Orthorhombic Ba3BiAs4 from first principles

The starting structure is a calculated one from the Alexandria database (agm006065161).

How was it computed?
r2SCAN: meta-GGA DFT (our DFT code), gave the structure
HSE06: hybrid DFT (our DFT code), relaxed for itself
PBEsol: plane-wave DFT (GPAW), relaxed for itself

Computing times, on virtual CPUs of a shared AMD EPYC server
Method | k-points | One run
r2SCAN (our DFT code) | 7×7×7 | 2.1 min on 1 CPU
r2SCAN (GPAW) | 7×7×7 | not given
PBEsol (GPAW) | 7×7×7 | not given
r2SCAN+SOC (our DFT code) | 7×7×7 | 84 s on 4 CPUs
HSE06 (our DFT code) | 6×6×6 | 46 s on 8 CPUs
HISS (our DFT code) | 6×6×6 | 42 s on 8 CPUs
One run is the wall time to compute the 8-atom cell from scratch, at fixed geometry with those k-points, plus any analysis of its bands, orbitals and charges, which differs between methods.

HSE06 tends to make a metal's bands too wide and its moments too large, so a GGA is often nearer to measurement. The density of states is a broadened average over interpolated bands, and can be 20% or more from the value at the Fermi level itself.

What does the calculation predict?
Formation energy (eV/atom): r2SCAN gives −1.015, HSE06 gives −0.940, PBEsol gives −0.829
Volume per atom (Å³): r2SCAN gives 33.89, HSE06 gives 33.69, PBEsol gives 32.70
Bulk modulus (GPa): HSE06 gives 41
Density of states at E_F (states/eV per atom): r2SCAN gives 0.32, HSE06 gives 0.21, PBEsol gives 0.37
Shear modulus (GPa): HSE06 gives 20
Debye temperature from elasticity (K): HSE06 gives 195

It has no band gap in r2SCAN, and the states at the Fermi level are mainly As p. It has none in HSE06 or HISS either. With 10×10×10 k-points in place of 7×7×7, r2SCAN gives a density of states at E_F of 0.37 states/eV per atom.

What is known of its stability?
At 0 K, rVV10 in our DFT code finds no imaginary vibration at the zone centre, though the machine-learned potential SevenNet-l3i5 finds a vibration that is very soft or unstable.

Where are the atoms?
data_Ba3BiAs4
_symmetry_space_group_name_H-M 'Immm'
_symmetry_Int_Tables_number 71
_cell_length_a 4.873
_cell_length_b 6.487
_cell_length_c 17.155
_cell_angle_alpha 90
_cell_angle_beta 90
_cell_angle_gamma 90
loop_
_atom_site_label
_atom_site_fract_x
_atom_site_fract_y
_atom_site_fract_z
As1 0 0.3113 0.3723
Ba1 0 0 0
Ba2 0 0.5 0.1893
Bi1 0 0 0.5